Relaxed structures: PdAg6

In PdAg6, every Pd atom was replaced by Co or Ni. Each began in the structure of PdAg6, and the atoms and the lattice relaxed within its symmetry.

PdAg6 (R-3m), unstable to distortion according to a learned potential, relaxed in r2SCAN (VASP):
{"group": "R-3m", "cell": {"a": 4.584, "c": 19.663}, "sites": [["Ag", "6c", 0, 0, 0.142], ["Ag", "6c", 0, 0, 0.2858], ["Ag", "6c", 0, 0, 0.4274], ["Pd", "3a", 0, 0, 0]]}

CoAg6 (R-3m), spin-polarized, unstable to distortion according to a learned potential, relaxed in PBEsol (VASP):
{"group": "R-3m", "cell": {"a": 4.486, "c": 19.22}, "sites": [["Ag", "6c", 0, 0, 0.1398], ["Ag", "6c", 0, 0, 0.2872], ["Ag", "6c", 0, 0, 0.4275], ["Co", "3a", 0, 0, 0]]}

CoAg6 (R-3m), spin-polarized, unstable to distortion according to a learned potential, relaxed in r2SCAN (VASP):
{"group": "R-3m", "cell": {"a": 4.557, "c": 19.583}, "sites": [["Ag", "6c", 0, 0, 0.1402], ["Ag", "6c", 0, 0, 0.2876], ["Ag", "6c", 0, 0, 0.4283], ["Co", "3a", 0, 0, 0]]}

NiAg6 (R-3m), held on the lattice of PdAg6, relaxed in PBEsol (VASP):
{"group": "R-3m", "cell": {"a": 4.525, "c": 19.405}, "sites": [["Ag", "6c", 0, 0, 0.1392], ["Ag", "6c", 0, 0, 0.2875], ["Ag", "6c", 0, 0, 0.4273], ["Ni", "3a", 0, 0, 0]]}

NiAg6 (R-3m), held on the lattice of PdAg6, relaxed in r2SCAN (VASP):
{"group": "R-3m", "cell": {"a": 4.584, "c": 19.663}, "sites": [["Ag", "6c", 0, 0, 0.1386], ["Ag", "6c", 0, 0, 0.2875], ["Ag", "6c", 0, 0, 0.4271], ["Ni", "3a", 0, 0, 0]]}
